Relaxed structures: HfPd6Ag

The Ag and Hf atoms of HfPd6Ag were arranged in different patterns on the sites that they share. All patterns used one cell of 24 atoms with 6 of these sites, and the atoms and the lattice relaxed.

HfPd6Ag (Cmmm), P4/mmm order, relaxed in r2SCAN (VASP):
{"group": "Cmmm", "cell": {"a": 5.609, "b": 5.612, "c": 7.981}, "sites": [["Ag", "2d", 0, 0, 0.5], ["Hf", "2a", 0, 0, 0], ["Pd", "2b", 0, 0.5, 0], ["Pd", "2c", 0, 0.5, 0.5], ["Pd", "8m", 0.25, 0.25, 0.2447]]}

HfPd6Ag (started in Cmmm), P4/mmm order, relaxed in PBEsol (VASP) (doubtful: it relaxed to a cell whose proportions differ from the given one's by over 8%):
{"group": "P4/mmm", "cell": {"a": 3.931, "c": 7.901}, "sites": [["Ag", "1b", 0, 0, 0.5], ["Hf", "1a", 0, 0, 0], ["Pd", "1c", 0.5, 0.5, 0], ["Pd", "1d", 0.5, 0.5, 0.5], ["Pd", "4i", 0, 0.5, 0.2463]]}

HfPd6Ag (Cmmm), Cmmm order, relaxed in PBEsol (VASP) (doubtful: it relaxed to a cell whose proportions differ from the given one's by over 8%):
{"group": "Cmmm", "cell": {"a": 5.572, "b": 16.694, "c": 7.874}, "sites": [["Ag", "2a", 0, 0, 0], ["Ag", "4j", 0, 0.3344, 0.5], ["Hf", "2d", 0, 0, 0.5], ["Hf", "4i", 0, 0.3305, 0], ["Pd", "2b", 0, 0.5, 0], ["Pd", "2c", 0, 0.5, 0.5], ["Pd", "4i", 0, 0.1676, 0], ["Pd", "4j", 0, 0.1647, 0.5], ["Pd", "8m", 0.25, 0.25, 0.2482], ["Pd", "16r", 0.2497, 0.0833, 0.2492]]}

HfPd6Ag (Amm2), relaxed in PBEsol (VASP) (doubtful: it relaxed to a cell whose proportions differ from the given one's by over 8%):
{"group": "Amm2", "cell": {"a": 7.854, "b": 5.572, "c": 16.733}, "sites": [["Ag", "2a", 0, 0, 0.9994], ["Ag", "2b", 0.5, 0, 0.3346], ["Ag", "2b", 0.5, 0, 0.9997], ["Hf", "2a", 0, 0, 0.3353], ["Hf", "2a", 0, 0, 0.6675], ["Hf", "2b", 0.5, 0, 0.6634], ["Pd", "2a", 0, 0, 0.1687], ["Pd", "2a", 0, 0, 0.5003], ["Pd", "2a", 0, 0, 0.8319], ["Pd", "2b", 0.5, 0, 0.1661], ["Pd", "2b", 0.5, 0, 0.5008], ["Pd", "2b", 0.5, 0, 0.8316], ["Pd", "8f", 0.2472, 0.2498, 0.416], ["Pd", "8f", 0.2488, 0.2489, 0.5845], ["Pd", "8f", 0.2497, 0.2492, 0.7496]]}
